Relaxed structures: TiNi4Au

One point defect at a time was put into TiNi4Au: Ni-on-Ti antisite; H interstitial. The perfect cell has 24 atoms. Its lattice was held, and the atoms relaxed.

TiNi4Au (F-43m), relaxed in r2SCAN+rVV10:
{"group": "F-43m", "cell": {"a": 6.621}, "sites": [["Au", "4c", 0.25, 0.25, 0.25], ["Ni", "16e", 0.125, 0.125, 0.625], ["Ti", "4a", 0, 0, 0]]}

A neutral Ni-on-Ti antisite in TiNi4Au (F-43m), 24-atom cell, spin-polarized, relaxed in r2SCAN:
{"group": "P-43m", "cell": {"a": 6.644}, "sites": [["Au", "4e", 0.2498, 0.2498, 0.2498], ["Ni", "1a", 0, 0, 0], ["Ni", "4e", 0.3749, 0.3749, 0.6251], ["Ni", "12i", 0.125, 0.125, 0.6251], ["Ti", "3c", 0, 0.5, 0.5]]}

A neutral Ni-on-Ti antisite in TiNi4Au (F-43m), 24-atom cell, spin-polarized, relaxed in PBEsol:
{"group": "P-43m", "cell": {"a": 6.619}, "sites": [["Au", "4e", 0.2492, 0.2492, 0.2492], ["Ni", "1a", 0, 0, 0], ["Ni", "4e", 0.3748, 0.3748, 0.6252], ["Ni", "12i", 0.1252, 0.1252, 0.6247], ["Ti", "3c", 0, 0.5, 0.5]]}

A neutral Ni-on-Ti antisite in TiNi4Au (F-43m), 24-atom cell, spin-polarized, relaxed in r2SCAN+rVV10:
{"group": "P-43m", "cell": {"a": 6.621}, "sites": [["Au", "4e", 0.2497, 0.2497, 0.2497], ["Ni", "1a", 0, 0, 0], ["Ni", "4e", 0.3749, 0.3749, 0.6251], ["Ni", "12i", 0.1249, 0.1249, 0.6252], ["Ti", "3c", 0, 0.5, 0.5]]}

A neutral H interstitial in TiNi4Au (F-43m), 24-atom cell, relaxed in r2SCAN:
{"group": "R3m", "cell": {"a": 9.396, "c": 11.508}, "sites": [["Au", "3a", 0, 0, 0.2591], ["Au", "9b", 0.0003, 0.5001, 0.2559], ["H", "3a", 0, 0, 0.854], ["Ni", "3a", 0, 0, 0.6288], ["Ni", "9b", 0.0006, 0.5003, 0.6313], ["Ni", "9b", 0.0863, 0.1726, 0.7932], ["Ni", "9b", 0.167, 0.0835, 0.4642], ["Ni", "18c", 0.0007, 0.2493, 0.1317], ["Ti", "3a", 0, 0, 0.0178], ["Ti", "9b", 0.0011, 0.5006, 0.0053]]}

A neutral H interstitial in TiNi4Au (F-43m), 24-atom cell, relaxed in PBEsol:
{"group": "R3m", "cell": {"a": 9.361, "c": 11.465}, "sites": [["Au", "3a", 0, 0, 0.2592], ["Au", "9b", 0.1667, 0.3335, 0.5891], ["H", "3a", 0, 0, 0.8552], ["Ni", "3a", 0, 0, 0.6286], ["Ni", "9b", 0.0012, 0.5006, 0.6314], ["Ni", "9b", 0.0863, 0.1725, 0.7928], ["Ni", "9b", 0.167, 0.0835, 0.464], ["Ni", "18c", 0.0007, 0.2493, 0.1319], ["Ti", "3a", 0, 0, 0.0183], ["Ti", "9b", 0.001, 0.5005, 0.0052]]}

A neutral H interstitial in TiNi4Au (F-43m), 24-atom cell, relaxed in r2SCAN+rVV10:
{"group": "R3m", "cell": {"a": 9.363, "c": 11.468}, "sites": [["Au", "3a", 0, 0, 0.2591], ["Au", "9b", 0.0001, 0.5001, 0.2559], ["H", "3a", 0, 0, 0.8543], ["Ni", "3a", 0, 0, 0.6288], ["Ni", "9b", 0.0007, 0.5004, 0.6313], ["Ni", "9b", 0.0863, 0.1726, 0.7931], ["Ni", "9b", 0.167, 0.0835, 0.4642], ["Ni", "18c", 0.0007, 0.2493, 0.1318], ["Ti", "3a", 0, 0, 0.0178], ["Ti", "9b", 0.0011, 0.5005, 0.0053]]}
